Relaxed structures: ScInN2

In ScInN2, every In atom was replaced by Al, Ga or Y. Each began in the structure of ScInN2, and the atoms and the lattice relaxed within its symmetry.

ScInN2 (P4/mmm), relaxed in PBEsol (Quantum ESPRESSO):
{"group": "P4/mmm", "cell": {"a": 3.212, "c": 4.598}, "sites": [["In", "1a", 0, 0, 0], ["N", "1b", 0, 0, 0.5], ["N", "1c", 0.5, 0.5, 0], ["Sc", "1d", 0.5, 0.5, 0.5]]}

ScGaN2 (P4/mmm), unstable to distortion according to a learned potential, relaxed in PBEsol (SIESTA):
{"group": "P4/mmm", "cell": {"a": 3.091, "c": 4.407}, "sites": [["Ga", "1a", 0, 0, 0], ["N", "1b", 0, 0, 0.5], ["N", "1c", 0.5, 0.5, 0], ["Sc", "1d", 0.5, 0.5, 0.5]]}

ScGaN2 (P4/mmm), held on the lattice of ScInN2, relaxed in PBEsol (SIESTA):
{"group": "P4/mmm", "cell": {"a": 3.229, "c": 4.618}, "sites": [["Ga", "1a", 0, 0, 0], ["N", "1b", 0, 0, 0.5], ["N", "1c", 0.5, 0.5, 0], ["Sc", "1d", 0.5, 0.5, 0.5]]}
